TiPt3Al5 (Imm2)

The starting structure is that of PtAl2 (Fm-3m), with 1/6 of the Al replaced by Ti in one ordered arrangement.

The geometry is from r2SCAN (VASP, 450 eV cutoff) under symmetry constraints. Values from PBEsol (VASP) and the machine-learned potential PET-OMAD-S follow a separate relaxation.

Computing times, on virtual CPUs of a shared Intel Xeon server
Method | k-points | One run
r2SCAN (VASP) | 7×7×7 | not given
r2SCAN (GPAW) | 7×7×7 | 5.9 min on 8 CPUs
PBEsol (VASP) | 7×7×7 | not given
OFR2 (VASP) | 7×7×7 | not given
LAK (VASP) | 7×7×7 | not given
PET-OMAD-S | n/a | under 1 s on 1 CPU
PBEsol+DMFT (w2dynamics) | 8×8×8 | not given
One run is the wall time to compute the 9-atom cell from scratch, at fixed geometry with those k-points, plus any analysis of its bands, orbitals and charges, which differs between methods. DMFT's k-points and times are for primitive cells, which can have fewer atoms, and one run covers its bands and all the iterations of its loop.

The density of states is a broadened average over interpolated bands, and can be 20% or more from the value at the Fermi level itself. The k-mesh alone can make changes of about 3% in the density of states, so its trend here is hardly resolved.

The crystal is orthorhombic (Imm2). Its primitive cell in POSCAR format:
TiPt3Al5
1.0
-4.2185 0 0
0 5.9493 0
2.1093 2.9747 -6.2531
Al Ti Pt
5 1 3
Direct
0.8348 0.913 0.6695
0.8313 0.4224 0.6625
0.5 0.7517 0
0.1652 0.5825 0.3305
0.1687 0.085 0.3375
0.5 0.2461 0
0.3334 0.6653 0.6667
0 0.0018 0
0.6666 0.332 0.3333

At 0 K, PET-OMAD-S finds no imaginary vibration in a supercell of 36 atoms.

Property | r2SCAN | PBEsol | PET-OMAD-S
Formation energy (eV/atom) | −0.926 | −0.819 | −0.812
Volume per atom (Å³) | 17.44 | 17.31 | 17.31
Bulk modulus (GPa) | n/a | n/a | 134
Density of states at E_F (states/eV per atom) | 0.55 | 0.59 | n/a

It has no band gap in r2SCAN. The force field EAM has no result, as its cell changes shape by over a third as it relaxes. Dynamical mean-field theory (PBEsol+DMFT in w2dynamics; U = 3.7 eV and J = 0.57 eV on Ti d) describes the paramagnet at 600 K. Such results depend on U and J. The paramagnet is a Fermi liquid. It has a mass enhancement of 1.1 and no large unscreened d moment.